Relaxed structures: V2AlC

In V2AlC, one Al atom in 8 was replaced by Mo or Pd. All runs used one cell of 32 atoms, in which the atoms and the lattice relaxed.

Mo substituting for Al in V2AlC (P63/mmc), 1 in 8, relaxed in r2SCAN:
{"group": "P-6m2", "cell": {"a": 5.762, "c": 13.191}, "sites": [["Al", "1f", "2/3", "1/3", 0.5], ["Al", "3j", 0.0054, 0.5027, 0], ["Al", "3k", 0.1666, 0.3332, 0.5], ["C", "2h", "1/3", "2/3", 0.2524], ["C", "6n", 0.3345, 0.1673, 0.2509], ["Mo", "1a", 0, 0, 0], ["V", "2g", 0, 0, 0.3358], ["V", "2i", "2/3", "1/3", 0.1662], ["V", "6n", 0.1668, 0.3336, 0.1659], ["V", "6n", 0.5002, 0.0004, 0.3367]]}

Mo substituting for Al in V2AlC (P63/mmc), 1 in 8, relaxed in PBEsol:
{"group": "P-6m2", "cell": {"a": 5.746, "c": 13.094}, "sites": [["Al", "1f", "2/3", "1/3", 0.5], ["Al", "3j", 0.0043, 0.5022, 0], ["Al", "3k", 0.1666, 0.3333, 0.5], ["C", "2h", "1/3", "2/3", 0.252], ["C", "6n", 0.3344, 0.1672, 0.2509], ["Mo", "1a", 0, 0, 0], ["V", "2g", 0, 0, 0.3354], ["V", "2i", "2/3", "1/3", 0.1666], ["V", "6n", 0.1663, 0.3327, 0.1663], ["V", "6n", 0.5002, 0.0003, 0.3361]]}

Pd substituting for Al in V2AlC (P63/mmc), 1 in 8, relaxed in r2SCAN:
{"group": "P-6m2", "cell": {"a": 5.771, "c": 13.184}, "sites": [["Al", "1f", "2/3", "1/3", 0.5], ["Al", "3j", 0.502, 0.0039, 0], ["Al", "3k", 0.1663, 0.3326, 0.5], ["C", "2h", "1/3", "2/3", 0.2509], ["C", "6n", 0.3338, 0.1669, 0.2504], ["Pd", "1a", 0, 0, 0], ["V", "2g", 0, 0, 0.3349], ["V", "2i", "2/3", "1/3", 0.1674], ["V", "6n", 0.1675, 0.335, 0.167], ["V", "6n", 0.5002, 0.0003, 0.3361]]}

Pd substituting for Al in V2AlC (P63/mmc), 1 in 8, relaxed in PBEsol:
{"group": "P-6m2", "cell": {"a": 5.756, "c": 13.083}, "sites": [["Al", "1f", "2/3", "1/3", 0.5], ["Al", "3j", 0.5019, 0.0037, 0], ["Al", "3k", 0.1663, 0.3326, 0.5], ["C", "2h", "1/3", "2/3", 0.2509], ["C", "6n", 0.3339, 0.1669, 0.2504], ["Pd", "1a", 0, 0, 0], ["V", "2g", 0, 0, 0.3345], ["V", "2i", "2/3", "1/3", 0.1675], ["V", "6n", 0.1673, 0.3346, 0.1673], ["V", "6n", 0.5001, 0.0003, 0.3356]]}
